Relaxed structures: HfSnS2Te2

In HfSnS2Te2, one Te atom in 8 was replaced by As, Sb or Bi. All runs used one cell of 24 atoms, in which the atoms and the lattice relaxed.

HfSnS2Te2 (Imma), relaxed in PBEsol (VASP):
{"group": "Imma", "cell": {"a": 7.638, "b": 7.816, "c": 10.716}, "sites": [["Hf", "4c", 0.25, 0.25, 0.25], ["S", "8i", 0.2357, 0.25, 0.4818], ["Sn", "4b", 0, 0, 0.5], ["Te", "8h", 0, 0.0219, 0.774]]}

HfSnS2Te2 (Imma), relaxed in rev-vdW-DF2 (CP2K):
{"group": "Imma", "cell": {"a": 7.8, "b": 8.022, "c": 10.749}, "sites": [["Hf", "4c", 0.25, 0.25, 0.25], ["S", "8i", 0.2378, 0.25, 0.4816], ["Sn", "4b", 0, 0, 0.5], ["Te", "8h", 0, 0.0177, 0.7769]]}

As substituting for Te in HfSnS2Te2 (Imma), 1 in 8, relaxed in PBEsol (VASP):
24
Lattice="-7.6469 0 0 0 -7.6099 -0.0322 0 0.0441 10.7477" pbc="T T T"
Sn -3.823 -7.589 0.01
Sn -3.823 -3.787 0
S -5.635 -1.894 0.21
S -2.012 -1.894 0.21
Te 0 -7.381 2.399
As 0 -3.93 2.491
Hf -5.812 -2.011 2.701
Hf -1.835 -2.011 2.701
Te -3.823 -7.509 2.915
Te -3.823 -4.064 2.932
Sn 0 -3.747 5.183
S -5.81 -1.831 5.195
S -1.837 -1.831 5.195
Sn 0 -7.556 5.318
S -5.833 -5.677 5.543
S -1.814 -5.677 5.543
Te -3.823 -3.562 7.779
Te -3.823 -0.163 7.837
Hf -5.738 -5.666 8.034
Hf -1.909 -5.666 8.034
Te 0 -3.558 8.202
Te 0 -0.163 8.324
S -5.642 -5.64 10.526
S -2.005 -5.64 10.526

As substituting for Te in HfSnS2Te2 (Imma), 1 in 8, relaxed in rev-vdW-DF2 (CP2K):
24
Lattice="-7.7584 0 0 0 -7.9453 -0.015 0 0.022 10.6869" pbc="T T T"
Sn -3.879 -7.929 0.009
Sn -3.879 -3.955 0.002
S -5.736 -2.007 0.207
S -2.022 -2.007 0.207
Te 0 -7.777 2.352
As 0 -4.042 2.473
Hf -5.886 -2.09 2.702
Hf -1.872 -2.09 2.702
Te -3.879 -7.865 2.933
Te -3.879 -4.179 2.978
Sn 0 -3.929 5.187
S -5.874 -1.898 5.188
S -1.884 -1.898 5.188
Sn 0 -7.908 5.314
S -5.895 -5.978 5.506
S -1.863 -5.978 5.506
Te -3.879 -3.801 7.689
Te -3.879 -0.151 7.765
Hf -5.817 -5.942 7.99
Hf -1.942 -5.942 7.99
Te 0 -3.773 8.166
Te 0 -0.126 8.333
S -5.742 -5.89 10.487
S -2.016 -5.89 10.487

Sb substituting for Te in HfSnS2Te2 (Imma), 1 in 8, relaxed in PBEsol (VASP):
24
Lattice="-7.6452 0 0 0 -7.7267 0.0137 0 -0.0181 10.7171" pbc="T T T"
Sn -3.823 -3.931 0.086
S -5.651 -2.023 0.248
S -1.994 -2.023 0.248
Sb 0 -4.027 2.253
Te 0 -7.436 2.463
Hf -5.728 -1.809 2.736
Hf -1.917 -1.809 2.736
Te -3.823 -7.452 2.897
Te -3.823 -3.966 3.014
Sn 0 -3.966 5.187
S -5.831 -1.943 5.196
S -1.814 -1.943 5.196
Sn 0 -0.063 5.421
S -5.806 -5.921 5.573
S -1.839 -5.921 5.573
Te -3.823 -3.661 7.832
Te -3.823 -0.172 7.76
Hf -5.733 -5.767 8.038
Hf -1.912 -5.767 8.038
Te 0 -3.648 8.145
Te 0 -0.161 8.362
S -5.63 -5.852 10.534
S -2.015 -5.852 10.534
Sn -3.823 -0.101 10.686

Sb substituting for Te in HfSnS2Te2 (Imma), 1 in 8, relaxed in rev-vdW-DF2 (CP2K):
24
Lattice="-7.7866 0 0 0 -8.0041 0.0191 0 -0.0262 10.7327" pbc="T T T"
Sn -3.893 -4.064 0.071
S -5.782 -2.104 0.255
S -2.005 -2.104 0.255
Sb 0 -4.121 2.241
Te 0 -7.766 2.446
Hf -5.819 -1.863 2.742
Hf -1.968 -1.863 2.742
Te -3.893 -7.747 2.935
Te -3.893 -4.064 3.052
Sn 0 -4.136 5.235
S -5.922 -2.023 5.196
S -1.865 -2.023 5.196
Sn 0 -0.093 5.433
S -5.891 -6.15 5.581
S -1.896 -6.15 5.581
Te -3.893 -0.14 7.744
Te -3.893 -3.845 7.808
Hf -5.842 -5.974 8.044
Hf -1.945 -5.974 8.044
Te 0 -3.823 8.198
Te 0 -0.122 8.409
S -5.747 -6.062 10.548
S -2.04 -6.062 10.548
Sn -3.893 -0.09 10.699

Bi substituting for Te in HfSnS2Te2 (Imma), 1 in 8, relaxed in PBEsol (VASP):
24
Lattice="-8.0624 0 0 0 -7.6573 0.4595 0 -0.6161 11.6336" pbc="T T T"
Sn -4.031 -4.158 0.547
S -6.201 -2.404 0.835
S -1.861 -2.404 0.835
Bi 0 -4.403 0.915
Hf -5.869 -1.567 3.088
Hf -2.193 -1.567 3.088
Te 0 -7.372 3.334
Te -4.031 -7.214 3.307
Te -4.031 -3.762 3.473
S -6.297 -2.07 5.385
S -1.765 -2.07 5.385
Sn 0 -7.771 6.278
S -6.275 -5.857 6.675
S -1.787 -5.857 6.675
Sn 0 -3.821 6.769
Te -4.031 -0.676 8.157
Te 0 -0.715 8.672
Hf -5.976 -6.351 9.078
Hf -2.086 -6.351 9.078
Te -4.031 -4.227 9.309
Te 0 -4.346 9.736
Sn -4.031 -0.962 11.243
S -5.87 -6.677 11.628
S -2.193 -6.677 11.628

Bi substituting for Te in HfSnS2Te2 (Imma), 1 in 8, relaxed in rev-vdW-DF2 (CP2K):
24
Lattice="-8.1746 0 0 0 -7.9653 0.3444 0 -0.474 11.5003" pbc="T T T"
Sn -4.087 -4.276 0.452
S -6.305 -2.446 0.789
S -1.87 -2.446 0.789
Bi 0 -4.48 0.882
Te 0 -7.764 3.141
Hf -5.934 -1.656 3.081
Hf -2.241 -1.656 3.081
Te -4.087 -7.563 3.345
Te -4.087 -3.9 3.457
S -6.337 -2.117 5.397
S -1.838 -2.117 5.397
Sn 0 -8.087 6.128
S -6.307 -6.105 6.41
S -1.868 -6.105 6.41
Sn 0 -4.107 6.451
Te -4.087 -0.458 8.04
Te 0 -0.475 8.721
Hf -6.053 -6.405 8.858
Hf -2.121 -6.405 8.858
Te -4.087 -4.248 8.983
Te 0 -4.309 9.454
Sn -4.087 -0.739 11.166
S -5.965 -6.705 11.424
S -2.21 -6.705 11.424
